Relaxed structures: VWGeSi3

One point defect at a time was put into VWGeSi3: Ge-on-Si antisite (next to 3 Ge, 2 Si, 2 V and 3 W); Ge vacancy. The perfect cell has 36 atoms. Its lattice was held, and the atoms relaxed.

A neutral Ge-on-Si antisite (next to 3 Ge, 2 Si, 2 V and 3 W) in VWGeSi3 (Amm2), 36-atom cell, relaxed in r2SCAN:
{"group": "Imm2", "cell": {"a": 9.041, "b": 13.609, "c": 7.878}, "sites": [["Ge", "2a", 0, 0, 0.0854], ["Ge", "2a", 0, 0, 0.4155], ["Ge", "2b", 0, 0.5, 0.9138], ["Ge", "4d", 0, 0.1682, 0.912], ["Ge", "4d", 0, 0.3337, 0.4139], ["Si", "2b", 0, 0.5, 0.5866], ["Si", "4c", 0.2474, 0.5, 0.4147], ["Si", "4c", 0.2499, 0.5, 0.0864], ["Si", "4d", 0, 0.167, 0.586], ["Si", "4d", 0, 0.3336, 0.0863], ["Si", "8e", 0.2498, 0.1667, 0.0873], ["Si", "8e", 0.25, 0.3333, 0.9168], ["V", "4c", 0.2485, 0.5, 0.7482], ["V", "8e", 0.25, 0.1666, 0.7471], ["W", "2a", 0, 0, 0.7479], ["W", "2b", 0, 0.5, 0.2494], ["W", "4d", 0, 0.1681, 0.2512], ["W", "4d", 0, 0.3338, 0.7498]]}

A neutral Ge-on-Si antisite (next to 3 Ge, 2 Si, 2 V and 3 W) in VWGeSi3 (Amm2), 36-atom cell, relaxed in PBEsol:
{"group": "Imm2", "cell": {"a": 9.012, "b": 13.566, "c": 7.888}, "sites": [["Ge", "2a", 0, 0, 0.0855], ["Ge", "2a", 0, 0, 0.4153], ["Ge", "2b", 0, 0.5, 0.9138], ["Ge", "4d", 0, 0.1681, 0.912], ["Ge", "4d", 0, 0.3337, 0.4138], ["Si", "2b", 0, 0.5, 0.5866], ["Si", "4c", 0.2476, 0.5, 0.415], ["Si", "4c", 0.2499, 0.5, 0.0861], ["Si", "4d", 0, 0.167, 0.5861], ["Si", "4d", 0, 0.3336, 0.0864], ["Si", "8e", 0.2498, 0.1666, 0.0869], ["Si", "8e", 0.2499, 0.3333, 0.917], ["V", "4c", 0.2486, 0.5, 0.7482], ["V", "8e", 0.25, 0.1666, 0.7471], ["W", "2a", 0, 0, 0.7479], ["W", "2b", 0, 0.5, 0.2494], ["W", "4d", 0, 0.1681, 0.2512], ["W", "4d", 0, 0.3338, 0.7498]]}

A neutral Ge vacancy in VWGeSi3 (Amm2), 36-atom cell, relaxed in r2SCAN:
{"group": "Imm2", "cell": {"a": 9.041, "b": 13.609, "c": 7.878}, "sites": [["Ge", "2b", 0, 0.5, 0.9143], ["Ge", "4d", 0, 0.167, 0.9139], ["Ge", "4d", 0, 0.3332, 0.4152], ["Si", "2a", 0, 0, 0.1028], ["Si", "2b", 0, 0.5, 0.5857], ["Si", "4c", 0.2391, 0, 0.5827], ["Si", "4c", 0.25, 0, 0.9186], ["Si", "4d", 0, 0.1566, 0.5793], ["Si", "4d", 0, 0.3335, 0.0853], ["Si", "8e", 0.2461, 0.1628, 0.415], ["Si", "8e", 0.2498, 0.3322, 0.5862], ["V", "4c", 0.2462, 0.5, 0.746], ["V", "8e", 0.25, 0.3335, 0.2482], ["W", "2a", 0, 0, 0.7614], ["W", "2b", 0, 0.5, 0.2486], ["W", "4d", 0, 0.1708, 0.2477], ["W", "4d", 0, 0.3328, 0.7494]]}

A neutral Ge vacancy in VWGeSi3 (Amm2), 36-atom cell, relaxed in PBEsol:
{"group": "Imm2", "cell": {"a": 9.012, "b": 13.566, "c": 7.888}, "sites": [["Ge", "2b", 0, 0.5, 0.9147], ["Ge", "4d", 0, 0.1668, 0.9141], ["Ge", "4d", 0, 0.3331, 0.4154], ["Si", "2a", 0, 0, 0.1036], ["Si", "2b", 0, 0.5, 0.586], ["Si", "4c", 0.2374, 0, 0.5812], ["Si", "4c", 0.25, 0.5, 0.4187], ["Si", "4d", 0, 0.1558, 0.5787], ["Si", "4d", 0, 0.3335, 0.0856], ["Si", "8e", 0.2467, 0.1633, 0.4152], ["Si", "8e", 0.2499, 0.3323, 0.586], ["V", "4c", 0.2461, 0.5, 0.7461], ["V", "8e", 0.2498, 0.3334, 0.2483], ["W", "2a", 0, 0, 0.7613], ["W", "2b", 0, 0.5, 0.2485], ["W", "4d", 0, 0.1704, 0.2481], ["W", "4d", 0, 0.3326, 0.7494]]}
